Relaxed structures from a DFT study of interstitial H in Si3N4 (P63/m)

They can include metastable forms, forms that only their symmetry keeps from distorting, and reference structures, such as a clean host or a free molecule. Many lattices were held, and may come from another functional.

A supercell with the defect (1 H, 48 N and 36 Si atoms, charge +1), relaxed in r2SCAN:
85
Lattice="3.8027 -6.5864 5.8111 -7.6053 0 5.8111 -3.8027 -6.5864 -5.8111" pbc="T T T"
N -2.786 -8.759 -2.178
N -6.196 -6.378 -2.18
N -2.423 -4.62 -2.179
N -1.016 -10.991 -0.727
Si -3.594 -9.255 -0.727
N -5.184 -8.559 -0.728
N -9.009 -6.795 -0.728
N -1.406 -6.796 -0.726
Si -6.235 -5.436 -0.725
Si -1.58 -5.077 -0.731
N -4.818 -4.418 -0.726
N -1.37 -1.962 -0.726
N -3.803 -2.195 0.598
Si -0.206 -10.497 0.723
N -7.605 -8.781 0.713
N -2.788 -8.757 0.726
Si -6.015 -8.106 0.727
Si -8.986 -7.742 0.727
Si -1.383 -7.745 0.723
N -6.192 -6.379 0.727
N -2.42 -4.627 0.73
Si -4.014 -4.007 0.74
Si -2.128 -1.472 0.74
N 0 -8.781 0.751
Si -2.425 -12.005 2.186
Si -5.395 -11.638 2.183
N -3.804 -10.972 2.179
N -1.019 -10.991 2.178
Si -3.599 -9.256 2.175
N -5.182 -8.557 2.179
N -9.012 -6.794 2.179
N -1.404 -6.794 2.178
Si -6.236 -5.439 2.183
Si 1.389 -5.427 2.175
Si -9.197 -5.074 2.175
Si -1.579 -5.07 2.186
N -7.608 -4.393 2.179
N -4.826 -4.41 2.185
N 0.004 -4.392 2.179
Si -7.404 -2.683 2.187
Si 0.223 -2.68 2.183
N -1.373 -1.974 2.186
N -6.232 -11.205 3.633
Si -7.814 -10.495 3.631
Si -0.205 -10.528 3.622
N -7.605 -8.781 3.634
N -2.79 -8.763 3.633
Si -6.016 -8.105 3.631
Si 1.615 -8.086 3.622
Si -8.985 -7.743 3.631
Si -1.41 -7.73 3.622
N -6.193 -6.38 3.633
N 1.411 -6.374 3.632
N -2.426 -4.617 3.631
Si -4.008 -3.914 3.637
N -6.589 -2.176 3.631
N -3.803 -2.195 3.57
Si -2.211 -1.514 3.637
Si -5.189 -1.157 3.637
N 0 -8.781 3.704
Si -5.398 -11.657 5.084
N -3.805 -10.978 5.085
Si -3.607 -9.264 5.081
N -5.183 -8.556 5.085
N -1.418 -6.79 5.085
Si -6.219 -5.431 5.084
Si 1.385 -5.416 5.08
Si -1.591 -5.054 5.086
N -7.603 -4.391 5.085
N -4.821 -4.403 5.083
N 0 -4.388 5.085
Si -7.385 -2.681 5.086
H 0 -8.781 5.329
N -6.232 -11.207 6.537
N -2.798 -8.763 6.541
Si -6.016 -8.101 6.534
N -6.191 -6.379 6.537
N 1.415 -6.367 6.541
N -2.429 -4.62 6.539
Si -4.013 -3.91 6.538
N -6.59 -2.172 6.539
Si -1.464 -7.692 6.552
N -5.182 -8.559 7.989
N -1.406 -6.787 7.997
N -4.82 -4.406 7.99

A supercell with the defect (1 H, 120 N and 90 Si atoms, charge +1), relaxed in r2SCAN:
211
Lattice="0 -13.1728 0 -11.408 -6.5864 0 0 0 -14.5277" pbc="T T T"
N -3.803 -2.195 -13.931
N -10.034 -17.792 -13.801
N -6.6 -15.351 -13.797
Si -9.819 -14.691 -13.8
Si -5.268 -14.279 -13.788
N -9.996 -12.967 -13.801
N -2.389 -12.954 -13.797
N -6.232 -11.207 -13.8
Si -7.818 -10.497 -13.801
Si -0.208 -10.496 -13.8
N -10.392 -8.759 -13.8
N -7.605 -8.782 -13.801
N -2.785 -8.76 -13.801
N 0 -8.782 -13.801
Si -6.014 -8.108 -13.801
Si -8.984 -7.74 -13.801
Si -1.381 -7.745 -13.8
N -6.192 -6.38 -13.8
N -2.419 -4.627 -13.797
Si -4.014 -4.009 -13.788
Si -2.126 -1.472 -13.788
Si -9.203 -18.244 -12.347
Si -7.41 -15.853 -12.338
N -8.984 -15.141 -12.347
N -5.21 -13.374 -12.342
Si -10.02 -12.021 -12.347
Si -2.418 -12.002 -12.338
Si -5.393 -11.637 -12.344
N -11.404 -10.98 -12.349
N -8.623 -10.995 -12.348
N -3.802 -10.973 -12.349
N -1.015 -10.994 -12.346
Si -11.184 -9.27 -12.344
Si -3.592 -9.253 -12.347
N -5.179 -8.557 -12.348
N -9.013 -6.793 -12.348
N -1.409 -6.796 -12.346
Si -6.239 -5.439 -12.344
Si -1.58 -5.077 -12.338
N -7.61 -4.393 -12.349
N -4.826 -4.411 -12.342
N -1.372 -1.974 -12.342
N -3.803 -2.195 -10.958
N -10.033 -17.791 -10.894
N -6.589 -15.35 -10.896
Si -9.819 -14.69 -10.891
Si -5.191 -14.331 -10.889
N -9.998 -12.966 -10.895
N -2.394 -12.964 -10.895
N -6.232 -11.205 -10.894
Si -7.817 -10.497 -10.893
Si -0.207 -10.497 -10.891
N -10.391 -8.76 -10.894
N -7.605 -8.782 -10.897
N -2.785 -8.761 -10.895
N 0 -8.782 -10.894
Si -6.014 -8.107 -10.893
Si -8.985 -7.741 -10.893
Si -1.382 -7.745 -10.891
N -6.193 -6.381 -10.894
N -2.425 -4.617 -10.895
Si -4.006 -3.916 -10.889
Si -2.21 -1.511 -10.889
Si -9.197 -18.241 -9.441
Si -7.399 -15.848 -9.438
N -8.981 -15.141 -9.442
N -5.207 -13.382 -9.445
Si -10.025 -12.017 -9.441
Si -2.419 -12.014 -9.438
Si -5.393 -11.654 -9.441
N -8.624 -10.996 -9.443
N -3.803 -10.978 -9.445
N -1.017 -10.997 -9.442
Si -11.199 -9.262 -9.441
Si -3.593 -9.26 -9.441
N -5.178 -8.557 -9.443
N -9.013 -6.792 -9.443
N -1.41 -6.793 -9.442
Si -6.224 -5.43 -9.441
Si -1.589 -5.071 -9.438
N -7.605 -4.391 -9.445
N -4.82 -4.405 -9.445
N -0.001 -4.391 -9.445
N -1.38 -1.972 -9.445
N -10.032 -17.789 -7.99
N -6.587 -15.348 -7.99
Si -9.818 -14.69 -7.989
Si -5.186 -14.33 -7.989
N -9.999 -12.966 -7.99
N -2.392 -12.967 -7.99
N -6.231 -11.208 -7.991
Si -7.815 -10.498 -7.989
Si -0.208 -10.498 -7.988
N -10.393 -8.759 -7.991
N -7.605 -8.782 -7.99
N -2.785 -8.763 -7.99
N 0 -8.782 -7.989
Si -6.014 -8.105 -7.989
Si -8.987 -7.742 -7.989
Si -1.382 -7.743 -7.989
N -6.191 -6.379 -7.991
N -2.428 -4.617 -7.99
Si -4.01 -3.913 -7.989
N -3.803 -2.195 -8
Si -2.211 -1.517 -7.989
Si -9.197 -18.241 -6.537
Si -7.398 -15.847 -6.538
N -8.98 -15.141 -6.537
N -5.209 -13.381 -6.538
Si -10.026 -12.017 -6.538
Si -2.42 -12.015 -6.538
Si -5.393 -11.654 -6.538
N -8.624 -10.996 -6.537
N -3.803 -10.978 -6.537
N -1.017 -10.998 -6.537
Si -11.199 -9.261 -6.538
Si -3.593 -9.261 -6.538
N -5.178 -8.557 -6.537
N -9.014 -6.792 -6.537
N -1.41 -6.793 -6.537
Si -6.224 -5.43 -6.538
Si -1.59 -5.07 -6.538
N -7.605 -4.391 -6.537
N -4.821 -4.407 -6.538
N -0.001 -4.391 -6.537
N -1.378 -1.972 -6.538
N -10.032 -17.79 -5.084
N -6.588 -15.349 -5.084
Si -9.818 -14.69 -5.086
Si -5.187 -14.33 -5.089
N -9.999 -12.966 -5.085
N -2.393 -12.966 -5.084
N -6.232 -11.206 -5.085
Si -7.816 -10.498 -5.086
Si -0.208 -10.498 -5.086
N -10.391 -8.76 -5.086
N -7.605 -8.782 -5.083
N -2.785 -8.762 -5.085
N 0 -8.782 -5.083
Si -6.014 -8.106 -5.086
Si -8.986 -7.741 -5.086
Si -1.382 -7.744 -5.086
N -6.193 -6.38 -5.086
N -2.427 -4.617 -5.084
Si -4.01 -3.914 -5.089
N -3.803 -2.195 -5.062
Si -2.211 -1.515 -5.09
Si -9.199 -18.242 -3.633
Si -7.402 -15.85 -3.638
N -8.981 -15.141 -3.632
N -5.209 -13.378 -3.635
Si -10.024 -12.019 -3.633
Si -2.42 -12.01 -3.638
Si -5.394 -11.647 -3.636
N -11.407 -10.978 -3.63
N -8.624 -10.996 -3.632
N -3.803 -10.976 -3.63
N -1.016 -10.997 -3.632
Si -11.192 -9.265 -3.636
Si -3.593 -9.258 -3.633
N -5.178 -8.557 -3.632
N -9.014 -6.793 -3.632
N -1.41 -6.794 -3.632
Si -6.23 -5.434 -3.636
Si -1.586 -5.072 -3.638
N -7.607 -4.392 -3.63
N -4.823 -4.409 -3.635
N -1.375 -1.972 -3.635
N -10.033 -17.791 -2.179
N -6.591 -15.352 -2.179
Si -9.819 -14.69 -2.182
Si -5.213 -14.315 -2.193
N -9.998 -12.966 -2.179
N -2.395 -12.962 -2.179
N -6.232 -11.205 -2.18
Si -7.818 -10.497 -2.181
Si -0.207 -10.497 -2.181
N -10.39 -8.76 -2.18
N -7.605 -8.782 -2.178
N -2.785 -8.762 -2.179
N 0 -8.782 -2.179
Si -6.014 -8.108 -2.181
Si -8.984 -7.74 -2.181
Si -1.382 -7.745 -2.181
N -6.194 -6.381 -2.18
N -2.423 -4.618 -2.179
Si -4.009 -3.944 -2.193
Si -2.185 -1.5 -2.193
N -3.803 -2.195 -2.109
Si -9.202 -18.243 -0.726
Si -7.41 -15.852 -0.731
N -8.983 -15.14 -0.726
N -5.221 -13.377 -0.727
Si -10.021 -12.021 -0.727
Si -2.418 -12.003 -0.731
Si -5.395 -11.638 -0.729
N -11.406 -10.979 -0.724
N -8.624 -10.995 -0.726
N -3.803 -10.975 -0.724
N -1.015 -10.996 -0.726
Si -11.184 -9.267 -0.729
Si -3.592 -9.255 -0.727
N -5.179 -8.557 -0.726
N -9.013 -6.793 -0.726
N -1.41 -6.796 -0.726
Si -6.236 -5.44 -0.729
Si -1.58 -5.078 -0.731
N -7.607 -4.392 -0.724
N -4.818 -4.42 -0.727
N -1.369 -1.962 -0.727
H -3.803 -2.195 -0.484

A supercell with the defect (1 H, 48 N and 36 Si atoms, charge +1), relaxed in HSE06:
85
Lattice="3.7991 -6.5802 5.8041 -7.5982 0 5.8041 -3.7991 -6.5802 -5.8041" pbc="T T T"
N -2.782 -8.751 -2.175
N -6.19 -6.374 -2.177
N -2.422 -4.615 -2.175
N -1.017 -10.982 -0.725
Si -3.589 -9.248 -0.725
N -5.178 -8.553 -0.726
N -9 -6.788 -0.726
N -1.404 -6.788 -0.725
Si -6.23 -5.433 -0.723
Si -1.58 -5.071 -0.729
N -4.815 -4.414 -0.725
N -1.368 -1.962 -0.725
N -3.799 -2.193 0.596
Si -0.208 -10.487 0.723
N -7.598 -8.774 0.712
N 0 -8.774 0.75
N -2.784 -8.749 0.726
Si -6.009 -8.101 0.727
Si -8.975 -7.734 0.727
Si -1.38 -7.737 0.723
N -6.186 -6.375 0.727
N -2.419 -4.623 0.729
Si -4.012 -4.003 0.74
Si -2.126 -1.473 0.74
Si -2.423 -11.996 2.184
Si -5.39 -11.626 2.181
N -3.8 -10.963 2.177
N -1.019 -10.982 2.176
Si -3.593 -9.248 2.173
N -5.176 -8.55 2.177
N -9.002 -6.787 2.177
N -1.403 -6.787 2.176
Si -6.231 -5.435 2.181
Si 1.386 -5.424 2.173
Si -9.189 -5.068 2.173
Si -1.578 -5.064 2.184
N -7.601 -4.389 2.177
N -4.823 -4.406 2.183
N 0.004 -4.388 2.177
Si -7.395 -2.681 2.185
Si 0.225 -2.679 2.181
N -1.371 -1.974 2.184
N -6.227 -11.194 3.629
Si -7.808 -10.486 3.627
Si -0.207 -10.517 3.618
N -7.598 -8.774 3.63
N -2.785 -8.755 3.629
Si -6.01 -8.1 3.627
Si 1.613 -8.081 3.618
Si -8.975 -7.735 3.627
Si -1.406 -7.723 3.618
N -6.187 -6.376 3.629
N 1.409 -6.371 3.629
N -2.425 -4.613 3.627
Si -4.007 -3.91 3.633
N -6.582 -2.173 3.627
N -3.799 -2.193 3.566
Si -2.208 -1.515 3.633
Si -5.182 -1.155 3.633
N 0 -8.774 3.699
Si -5.393 -11.644 5.079
N -3.801 -10.968 5.08
Si -3.602 -9.257 5.075
N -5.177 -8.55 5.079
N -1.415 -6.783 5.08
Si -6.215 -5.428 5.079
Si 1.383 -5.413 5.075
Si -1.589 -5.048 5.081
N -7.596 -4.388 5.08
N -4.818 -4.4 5.078
N 0 -4.384 5.08
Si -7.376 -2.679 5.081
H 0 -8.774 5.325
N -6.227 -11.196 6.53
N -2.794 -8.754 6.534
Si -6.01 -8.097 6.527
Si -1.46 -7.685 6.544
N -6.185 -6.375 6.53
N 1.414 -6.363 6.533
N -2.428 -4.616 6.531
Si -4.011 -3.906 6.531
N -6.582 -2.169 6.531
N -5.176 -8.552 7.98
N -1.404 -6.78 7.988
N -4.817 -4.403 7.981

A supercell with the defect (1 H, 48 N and 36 Si atoms, charge +1), relaxed in PBEsol:
85
Lattice="3.8129 -6.6042 5.8211 -7.6259 0 5.8211 -3.8129 -6.6042 -5.8211" pbc="T T T"
N -2.782 -8.78 -2.181
N -6.214 -6.407 -2.183
N -2.437 -4.624 -2.182
N -1.03 -11.024 -0.727
Si -3.591 -9.284 -0.727
N -5.191 -8.593 -0.728
N -9.028 -6.803 -0.728
N -1.405 -6.804 -0.727
Si -6.259 -5.461 -0.725
Si -1.59 -5.079 -0.73
N -4.843 -4.432 -0.727
N -1.367 -1.978 -0.727
N -3.813 -2.201 0.591
Si -0.219 -10.524 0.725
N -7.626 -8.806 0.714
N -2.784 -8.78 0.728
Si -6.027 -8.14 0.729
Si -9.001 -7.753 0.729
Si -1.379 -7.757 0.725
N -6.211 -6.408 0.73
N -2.434 -4.631 0.732
Si -4.037 -4.009 0.742
Si -2.135 -1.492 0.742
N 0 -8.806 0.759
Si -2.439 -12.049 2.191
Si -5.414 -11.66 2.187
N -3.814 -11.003 2.184
N -1.033 -11.023 2.182
Si -3.596 -9.284 2.179
N -5.189 -8.591 2.184
N -9.031 -6.802 2.184
N -1.403 -6.802 2.182
Si -6.26 -5.463 2.187
Si 1.384 -5.452 2.179
Si -9.226 -5.076 2.179
Si -1.589 -5.071 2.191
N -7.629 -4.405 2.184
N -4.852 -4.422 2.191
N 0.004 -4.404 2.184
Si -7.41 -2.692 2.191
Si 0.236 -2.689 2.187
N -1.371 -1.992 2.191
N -6.256 -11.228 3.64
Si -0.219 -10.557 3.629
Si -7.848 -10.523 3.638
N -7.626 -8.806 3.643
N -2.786 -8.785 3.64
Si -6.028 -8.139 3.638
Si 1.626 -8.119 3.629
Si -9.002 -7.755 3.638
Si -1.407 -7.74 3.629
N -6.213 -6.409 3.64
N 1.411 -6.403 3.639
N -2.441 -4.623 3.638
Si -4.032 -3.923 3.644
N -6.596 -2.178 3.639
N -3.813 -2.201 3.574
Si -2.213 -1.531 3.644
Si -5.194 -1.151 3.644
N 0 -8.806 3.724
Si -5.416 -11.677 5.094
N -3.814 -11.008 5.095
Si -3.604 -9.292 5.091
N -5.19 -8.59 5.095
N -1.416 -6.798 5.095
Si -6.244 -5.456 5.094
Si 1.381 -5.441 5.091
Si -1.599 -5.057 5.096
N -7.624 -4.404 5.095
N -4.846 -4.417 5.093
N 0 -4.401 5.095
Si -7.393 -2.69 5.096
H 0 -8.806 5.3
N -6.256 -11.229 6.549
Si -6.028 -8.136 6.546
N -6.211 -6.407 6.549
N -2.794 -8.785 6.553
Si -1.453 -7.708 6.563
N 1.415 -6.397 6.553
N -2.444 -4.625 6.551
Si -4.036 -3.919 6.55
N -6.597 -2.174 6.551
N -5.189 -8.592 8.003
N -1.403 -6.795 8.012
N -4.845 -4.42 8.005
